Relaxed structures: Ba2MgO3

In Ba2MgO3, one O atom in 12 (site 1 of 4) was replaced by S or As. All runs used one cell of 24 atoms, in which the atoms and the lattice relaxed.

Ba2MgO3 (C2/c), relaxed in r2SCAN:
{"group": "C2/c", "cell": {"a": 5.905, "b": 11.413, "c": 12.615, "beta": 93.0}, "sites": [["Ba", "8f", 0.2358, 0.2054, 0.8496], ["Ba", "8f", 0.2416, 0.1065, 0.4247], ["Mg", "8f", 0.2342, 0.4992, 0.3342], ["O", "4e", 0, 0.0021, 0.75], ["O", "4e", 0, 0.4129, 0.75], ["O", "8f", 0.1756, 0.3319, 0.3678], ["O", "8f", 0.2212, 0.0974, 0.0368]]}

Ba2MgO3 (C2/c), relaxed in r2SCAN+D3(BJ)-ATM:
{"group": "C2/c", "cell": {"a": 5.874, "b": 11.38, "c": 12.587, "beta": 93.08}, "sites": [["Ba", "8f", 0.2349, 0.2054, 0.8494], ["Ba", "8f", 0.2424, 0.1066, 0.4248], ["Mg", "8f", 0.2341, 0.4993, 0.3343], ["O", "4e", 0, 0.0015, 0.75], ["O", "4e", 0, 0.412, 0.75], ["O", "8f", 0.1764, 0.3319, 0.3675], ["O", "8f", 0.2223, 0.0974, 0.0365]]}

S substituting for O (site 1 of 4) in Ba2MgO3 (C2/c), 1 in 12, relaxed in r2SCAN:
24
Lattice="6.2379 0 -0.0417 3.119 5.6771 -0.0209 -0.7514 0 12.7828" pbc="T T T"
O 4.901 4.598 0.325
Ba 7.624 4.41 0.75
O 2.099 1.945 1.539
Ba 4.562 2.461 1.857
Mg 1.817 0.057 1.959
O 6.05 4.671 3.154
S 2.931 5.577 3.175
Mg 4.045 0.057 4.391
Ba 1.301 2.461 4.493
O 3.763 1.945 4.81
Ba 4.476 4.41 5.558
O 7.199 4.598 5.983
O 0.849 1.091 6.908
Ba 4.327 1.192 7.412
O 4.632 3.745 8.138
Ba 7.313 3.307 8.292
Mg 4.243 5.664 8.515
O 5.674 0.011 9.545
O 2.555 0.922 9.566
Mg 7.105 5.664 10.575
Ba 4.036 3.307 10.799
O 6.717 3.745 10.953
Ba 0.784 1.192 11.721
O 4.261 1.091 12.224

S substituting for O (site 1 of 4) in Ba2MgO3 (C2/c), 1 in 12, relaxed in PBEsol:
24
Lattice="6.2029 0 -0.0551 3.1014 5.6304 -0.0275 -0.7754 0 12.6617" pbc="T T T"
O 4.888 4.551 0.29
Ba 7.57 4.368 0.737
O 2.097 1.95 1.499
Ba 4.539 2.442 1.811
Mg 1.806 0.064 1.93
O 6.009 4.597 3.11
S 2.908 5.547 3.138
Mg 4.009 0.064 4.346
Ba 1.276 2.442 4.465
O 3.718 1.95 4.777
Ba 4.448 4.368 5.483
O 7.13 4.551 5.931
O 0.805 1.091 6.816
Ba 4.297 1.181 7.338
O 4.62 3.699 8.041
Ba 7.249 3.275 8.202
Mg 4.209 5.615 8.415
O 2.52 0.96 9.469
O 2.52 5.619 9.469
Mg 7.033 5.615 10.468
Ba 3.994 3.275 10.681
O 6.622 3.699 10.842
Ba 0.743 1.181 11.6
O 4.235 1.091 12.121

S substituting for O (site 1 of 4) in Ba2MgO3 (C2/c), 1 in 12, relaxed in r2SCAN+D3(BJ)-ATM:
24
Lattice="6.1938 0 -0.0446 3.0969 5.663 -0.0223 -0.7522 0 12.7489" pbc="T T T"
O 4.856 4.586 0.318
Ba 7.577 4.395 0.741
O 2.076 1.94 1.543
Ba 4.538 2.452 1.857
Mg 1.804 0.053 1.952
O 6.006 4.645 3.143
S 2.909 5.552 3.165
Mg 4.014 0.053 4.378
Ba 1.28 2.452 4.473
O 3.742 1.94 4.787
Ba 4.434 4.395 5.544
O 7.155 4.586 5.967
O 0.847 1.09 6.883
Ba 4.29 1.193 7.387
O 4.591 3.738 8.117
Ba 7.27 3.301 8.268
Mg 4.212 5.654 8.49
O 5.63 0.017 9.517
O 2.533 0.936 9.539
Mg 7.048 5.654 10.545
Ba 3.989 3.301 10.766
O 6.668 3.738 10.917
Ba 0.776 1.193 11.692
O 4.219 1.09 12.196

S substituting for O (site 1 of 4) in Ba2MgO3 (C2/c), 1 in 12, relaxed in HSE06:
24
Lattice="6.274 0 -0.043 3.137 5.6589 -0.0215 -0.7587 0 12.7389" pbc="T T T"
O 4.948 4.581 0.32
Ba 7.654 4.399 0.752
O 2.129 1.946 1.509
Ba 4.574 2.458 1.827
Mg 1.829 0.067 1.949
O 6.084 4.671 3.142
S 2.947 5.587 3.163
Mg 4.065 0.067 4.378
Ba 1.321 2.458 4.5
O 3.766 1.946 4.818
Ba 4.514 4.399 5.531
O 7.22 4.581 5.963
O 0.834 1.088 6.886
Ba 4.362 1.182 7.39
O 4.671 3.724 8.101
Ba 7.331 3.292 8.261
Mg 4.265 5.637 8.484
O 2.568 0.907 9.533
O 2.568 5.652 9.533
Mg 7.145 5.637 10.539
Ba 4.079 3.292 10.761
O 6.739 3.724 10.922
Ba 0.774 1.182 11.675
O 4.302 1.088 12.179

As substituting for O (site 1 of 4) in Ba2MgO3 (C2/c), 1 in 12, spin-polarized, relaxed in r2SCAN:
24
Lattice="6.125 0 -0.0908 3.0625 5.6729 -0.0454 -0.8365 0 13.3474" pbc="T T T"
O 4.866 4.57 0.258
Ba 7.518 4.419 0.54
O 2.092 1.954 1.288
Ba 4.486 2.462 1.776
Mg 1.774 0.134 1.872
O 5.916 4.979 3.246
As 2.853 5.299 3.291
Mg 3.933 0.134 4.711
Ba 1.221 2.462 4.807
O 3.615 1.954 5.294
Ba 4.313 4.419 5.952
O 6.965 4.57 6.234
O 0.761 1.072 7.322
Ba 4.15 1.174 7.779
O 4.472 3.729 8.514
Ba 7.13 3.291 8.621
Mg 4.093 5.644 8.908
O 2.435 0.943 9.965
O 2.435 5.631 9.965
Mg 6.902 5.644 10.932
Ba 3.865 3.291 11.218
O 6.524 3.729 11.326
Ba 0.72 1.174 12.151
O 4.11 1.072 12.608

As substituting for O (site 1 of 4) in Ba2MgO3 (C2/c), 1 in 12, spin-polarized, relaxed in PBEsol:
24
Lattice="6.0785 0 -0.1063 3.0392 5.6226 -0.0532 -0.8654 0 13.2563" pbc="T T T"
O 4.834 4.52 0.221
Ba 7.456 4.38 0.517
O 2.094 1.955 1.239
Ba 4.466 2.442 1.724
Mg 1.757 0.141 1.846
O 5.862 4.892 3.208
As 2.823 5.235 3.261
Mg 3.889 0.141 4.676
Ba 1.18 2.442 4.797
O 3.552 1.955 5.283
Ba 4.268 4.38 5.898
O 6.89 4.52 6.195
O 0.712 1.073 7.249
Ba 4.102 1.164 7.722
O 4.445 3.683 8.433
Ba 7.054 3.261 8.547
Mg 4.046 5.594 8.828
O 2.39 0.985 9.889
O 2.39 5.556 9.889
Mg 6.813 5.594 10.844
Ba 3.805 3.261 11.125
O 6.414 3.683 11.238
Ba 0.679 1.164 12.056
O 4.068 1.073 12.529

As substituting for O (site 1 of 4) in Ba2MgO3 (C2/c), 1 in 12, spin-polarized, relaxed in r2SCAN+D3(BJ)-ATM:
24
Lattice="6.0769 0 -0.0936 3.0384 5.6605 -0.0468 -0.8369 0 13.2969" pbc="T T T"
O 4.815 4.56 0.251
Ba 7.466 4.406 0.534
O 2.065 1.95 1.312
Ba 4.462 2.456 1.789
Mg 1.759 0.125 1.867
O 5.868 4.929 3.231
As 2.829 5.268 3.277
Mg 3.899 0.125 4.688
Ba 1.196 2.456 4.765
O 3.594 1.95 5.243
Ba 4.269 4.406 5.927
O 6.92 4.56 6.211
O 0.761 1.074 7.282
Ba 4.109 1.177 7.74
O 4.423 3.724 8.482
Ba 7.083 3.287 8.584
Mg 4.058 5.639 8.869
O 2.411 0.959 9.926
O 2.411 5.634 9.926
Mg 6.84 5.639 10.889
Ba 3.815 3.287 11.174
O 6.475 3.724 11.277
Ba 0.713 1.177 12.112
O 4.061 1.074 12.569
